Relaxed structures: Mn2SnGe

Biaxial strain was applied to Mn2SnGe in the (001) plane. Positive strain is tensile. The atoms and the rest of the lattice relaxed, so that the only stress is the imposed one.

Mn2SnGe (I4mm), relaxed in r2SCAN (our DFT code):
{"group": "I4mm", "cell": {"a": 2.876, "c": 14.406}, "sites": [["Ge", "2a", 0, 0, 0.1968], ["Mn", "2a", 0, 0, 0.0049], ["Mn", "2a", 0, 0, 0.6001], ["Sn", "2a", 0, 0, 0.385]]}

Mn2SnGe (I4mm), relaxed in PBEsol (our DFT code):
{"group": "I4mm", "cell": {"a": 2.854, "c": 14.443}, "sites": [["Ge", "2a", 0, 0, 0.1975], ["Mn", "2a", 0, 0, 0.0047], ["Mn", "2a", 0, 0, 0.6002], ["Sn", "2a", 0, 0, 0.3844]]}

Mn2SnGe (I4mm), relaxed in r2SCAN+SOC (our DFT code):
{"group": "I4mm", "cell": {"a": 2.874, "c": 14.415}, "sites": [["Ge", "2a", 0, 0, 0.1969], ["Mn", "2a", 0, 0, 0.0048], ["Mn", "2a", 0, 0, 0.6001], ["Sn", "2a", 0, 0, 0.385]]}

Mn2SnGe (I4mm), relaxed in r2SCAN-L (VASP):
{"group": "I4mm", "cell": {"a": 2.888, "c": 14.502}, "sites": [["Ge", "2a", 0, 0, 0.1973], ["Mn", "2a", 0, 0, 0.0046], ["Mn", "2a", 0, 0, 0.6001], ["Sn", "2a", 0, 0, 0.3848]]}

Mn2SnGe (I4mm), relaxed in HSE06 (our DFT code):
{"group": "I4mm", "cell": {"a": 2.89, "c": 14.116}, "sites": [["Ge", "2a", 0, 0, 0.1951], ["Mn", "2a", 0, 0, 0.0059], ["Mn", "2a", 0, 0, 0.5995], ["Sn", "2a", 0, 0, 0.3863]]}

Mn2SnGe (I4mm), relaxed in HISS (our DFT code) (doubtful: the run may have ended in a false, metastable or unconverged electronic or spin state):
{"group": "I4mm", "cell": {"a": 2.904, "c": 14.046}, "sites": [["Ge", "2a", 0, 0, 0.1944], ["Mn", "2a", 0, 0, 0.004], ["Mn", "2a", 0, 0, 0.6027], ["Sn", "2a", 0, 0, 0.3857]]}

Mn2SnGe (I4mm), +1% biaxial strain in the (001) plane, relaxed in r2SCAN (our DFT code):
{"group": "I4mm", "cell": {"a": 2.904, "c": 14.304}, "sites": [["Ge", "2a", 0, 0, 0.1963], ["Mn", "2a", 0, 0, 0.005], ["Mn", "2a", 0, 0, 0.5999], ["Sn", "2a", 0, 0, 0.3857]]}

Mn2SnGe (I4mm), +1% biaxial strain in the (001) plane, relaxed in PBEsol (our DFT code):
{"group": "I4mm", "cell": {"a": 2.882, "c": 14.341}, "sites": [["Ge", "2a", 0, 0, 0.1969], ["Mn", "2a", 0, 0, 0.0048], ["Mn", "2a", 0, 0, 0.6001], ["Sn", "2a", 0, 0, 0.385]]}

Mn2SnGe (I4mm), +1% biaxial strain in the (001) plane, relaxed in r2SCAN+SOC (our DFT code):
{"group": "I4mm", "cell": {"a": 2.903, "c": 14.31}, "sites": [["Ge", "2a", 0, 0, 0.1963], ["Mn", "2a", 0, 0, 0.005], ["Mn", "2a", 0, 0, 0.5999], ["Sn", "2a", 0, 0, 0.3856]]}

Mn2SnGe (I4mm), +1% biaxial strain in the (001) plane, relaxed in r2SCAN-L (VASP):
{"group": "I4mm", "cell": {"a": 2.916, "c": 14.394}, "sites": [["Ge", "2a", 0, 0, 0.1964], ["Mn", "2a", 0, 0, 0.0048], ["Mn", "2a", 0, 0, 0.6], ["Sn", "2a", 0, 0, 0.3855]]}

Mn2SnGe (I4mm), +1% biaxial strain in the (001) plane, relaxed in HSE06 (our DFT code):
{"group": "I4mm", "cell": {"a": 2.919, "c": 14.025}, "sites": [["Ge", "2a", 0, 0, 0.1943], ["Mn", "2a", 0, 0, 0.0065], ["Mn", "2a", 0, 0, 0.5994], ["Sn", "2a", 0, 0, 0.3866]]}

Mn2SnGe (I4mm), +1% biaxial strain in the (001) plane, relaxed in HISS (our DFT code) (doubtful: the cells may be in different spin or electronic states, so their differences needn't come from the stated change):
{"group": "I4mm", "cell": {"a": 2.933, "c": 13.879}, "sites": [["Ge", "2a", 0, 0, 0.1931], ["Mn", "2a", 0, 0, 0.0087], ["Mn", "2a", 0, 0, 0.5993], ["Sn", "2a", 0, 0, 0.3857]]}

Mn2SnGe (I4mm), +2% biaxial strain in the (001) plane, relaxed in r2SCAN (our DFT code):
{"group": "I4mm", "cell": {"a": 2.933, "c": 14.204}, "sites": [["Ge", "2a", 0, 0, 0.1957], ["Mn", "2a", 0, 0, 0.0052], ["Mn", "2a", 0, 0, 0.5997], ["Sn", "2a", 0, 0, 0.3863]]}

Mn2SnGe (I4mm), +2% biaxial strain in the (001) plane, relaxed in PBEsol (our DFT code):
{"group": "I4mm", "cell": {"a": 2.911, "c": 14.24}, "sites": [["Ge", "2a", 0, 0, 0.1963], ["Mn", "2a", 0, 0, 0.005], ["Mn", "2a", 0, 0, 0.5999], ["Sn", "2a", 0, 0, 0.3856]]}

Mn2SnGe (I4mm), +2% biaxial strain in the (001) plane, relaxed in r2SCAN+SOC (our DFT code):
{"group": "I4mm", "cell": {"a": 2.931, "c": 14.205}, "sites": [["Ge", "2a", 0, 0, 0.1957], ["Mn", "2a", 0, 0, 0.0052], ["Mn", "2a", 0, 0, 0.5997], ["Sn", "2a", 0, 0, 0.3863]]}

Mn2SnGe (I4mm), +2% biaxial strain in the (001) plane, relaxed in r2SCAN-L (VASP):
{"group": "I4mm", "cell": {"a": 2.945, "c": 14.292}, "sites": [["Ge", "2a", 0, 0, 0.1957], ["Mn", "2a", 0, 0, 0.005], ["Mn", "2a", 0, 0, 0.5999], ["Sn", "2a", 0, 0, 0.3862]]}

Mn2SnGe (I4mm), +2% biaxial strain in the (001) plane, relaxed in HSE06 (our DFT code):
{"group": "I4mm", "cell": {"a": 2.948, "c": 13.936}, "sites": [["Ge", "2a", 0, 0, 0.1937], ["Mn", "2a", 0, 0, 0.0067], ["Mn", "2a", 0, 0, 0.5993], ["Sn", "2a", 0, 0, 0.3871]]}

Mn2SnGe (I4mm), +2% biaxial strain in the (001) plane, relaxed in HISS (our DFT code) (doubtful: the cells may be in different spin or electronic states, so their differences needn't come from the stated change):
{"group": "I4mm", "cell": {"a": 2.962, "c": 13.807}, "sites": [["Ge", "2a", 0, 0, 0.1927], ["Mn", "2a", 0, 0, 0.0087], ["Mn", "2a", 0, 0, 0.5993], ["Sn", "2a", 0, 0, 0.3861]]}

Mn2SnGe (I4mm), +3% biaxial strain in the (001) plane, relaxed in r2SCAN (our DFT code):
{"group": "I4mm", "cell": {"a": 2.962, "c": 14.098}, "sites": [["Ge", "2a", 0, 0, 0.1951], ["Mn", "2a", 0, 0, 0.0053], ["Mn", "2a", 0, 0, 0.5995], ["Sn", "2a", 0, 0, 0.3869]]}

Mn2SnGe (I4mm), +3% biaxial strain in the (001) plane, relaxed in PBEsol (our DFT code):
{"group": "I4mm", "cell": {"a": 2.939, "c": 14.135}, "sites": [["Ge", "2a", 0, 0, 0.1957], ["Mn", "2a", 0, 0, 0.005], ["Mn", "2a", 0, 0, 0.5998], ["Sn", "2a", 0, 0, 0.3863]]}

Mn2SnGe (I4mm), +3% biaxial strain in the (001) plane, relaxed in r2SCAN+SOC (our DFT code):
{"group": "I4mm", "cell": {"a": 2.96, "c": 14.101}, "sites": [["Ge", "2a", 0, 0, 0.1951], ["Mn", "2a", 0, 0, 0.0053], ["Mn", "2a", 0, 0, 0.5994], ["Sn", "2a", 0, 0, 0.3869]]}

Mn2SnGe (I4mm), +3% biaxial strain in the (001) plane, relaxed in r2SCAN-L (VASP):
{"group": "I4mm", "cell": {"a": 2.974, "c": 14.184}, "sites": [["Ge", "2a", 0, 0, 0.1948], ["Mn", "2a", 0, 0, 0.0054], ["Mn", "2a", 0, 0, 0.5999], ["Sn", "2a", 0, 0, 0.3866]]}

Mn2SnGe (I4mm), +3% biaxial strain in the (001) plane, relaxed in HSE06 (our DFT code):
{"group": "I4mm", "cell": {"a": 2.977, "c": 13.843}, "sites": [["Ge", "2a", 0, 0, 0.1931], ["Mn", "2a", 0, 0, 0.0072], ["Mn", "2a", 0, 0, 0.5991], ["Sn", "2a", 0, 0, 0.3875]]}

Mn2SnGe (I4mm), +3% biaxial strain in the (001) plane, relaxed in HISS (our DFT code) (doubtful: the cells may be in different spin or electronic states, so their differences needn't come from the stated change):
{"group": "I4mm", "cell": {"a": 2.991, "c": 13.736}, "sites": [["Ge", "2a", 0, 0, 0.1923], ["Mn", "2a", 0, 0, 0.0086], ["Mn", "2a", 0, 0, 0.5994], ["Sn", "2a", 0, 0, 0.3865]]}

Mn2SnGe (I4mm), +3% biaxial strain in the (001) plane, other dimensions held, relaxed in r2SCAN (our DFT code):
{"group": "I4mm", "cell": {"a": 2.962, "c": 14.406}, "sites": [["Ge", "2a", 0, 0, 0.1947], ["Mn", "2a", 0, 0, 0.0057], ["Mn", "2a", 0, 0, 0.5993], ["Sn", "2a", 0, 0, 0.3871]]}

Mn2SnGe (I4mm), +3% biaxial strain in the (001) plane, other dimensions held, relaxed in PBEsol (our DFT code):
{"group": "I4mm", "cell": {"a": 2.939, "c": 14.444}, "sites": [["Ge", "2a", 0, 0, 0.1953], ["Mn", "2a", 0, 0, 0.0055], ["Mn", "2a", 0, 0, 0.5995], ["Sn", "2a", 0, 0, 0.3865]]}

Mn2SnGe (I4mm), +3% biaxial strain in the (001) plane, other dimensions held, relaxed in r2SCAN+SOC (our DFT code):
{"group": "I4mm", "cell": {"a": 2.96, "c": 14.416}, "sites": [["Ge", "2a", 0, 0, 0.1947], ["Mn", "2a", 0, 0, 0.0058], ["Mn", "2a", 0, 0, 0.5992], ["Sn", "2a", 0, 0, 0.3871]]}

Mn2SnGe (I4mm), +3% biaxial strain in the (001) plane, other dimensions held, relaxed in r2SCAN-L (VASP):
{"group": "I4mm", "cell": {"a": 2.974, "c": 14.501}, "sites": [["Ge", "2a", 0, 0, 0.1945], ["Mn", "2a", 0, 0, 0.0057], ["Mn", "2a", 0, 0, 0.5996], ["Sn", "2a", 0, 0, 0.387]]}

Mn2SnGe (I4mm), +3% biaxial strain in the (001) plane, other dimensions held, relaxed in HSE06 (our DFT code):
{"group": "I4mm", "cell": {"a": 2.977, "c": 14.115}, "sites": [["Ge", "2a", 0, 0, 0.1925], ["Mn", "2a", 0, 0, 0.0076], ["Mn", "2a", 0, 0, 0.5991], ["Sn", "2a", 0, 0, 0.3876]]}

Mn2SnGe (I4mm), +3% biaxial strain in the (001) plane, other dimensions held, relaxed in HISS (our DFT code) (doubtful: the cells may be in different spin or electronic states, so their differences needn't come from the stated change):
{"group": "I4mm", "cell": {"a": 2.991, "c": 14.049}, "sites": [["Ge", "2a", 0, 0, 0.1916], ["Mn", "2a", 0, 0, 0.0094], ["Mn", "2a", 0, 0, 0.5993], ["Sn", "2a", 0, 0, 0.3865]]}
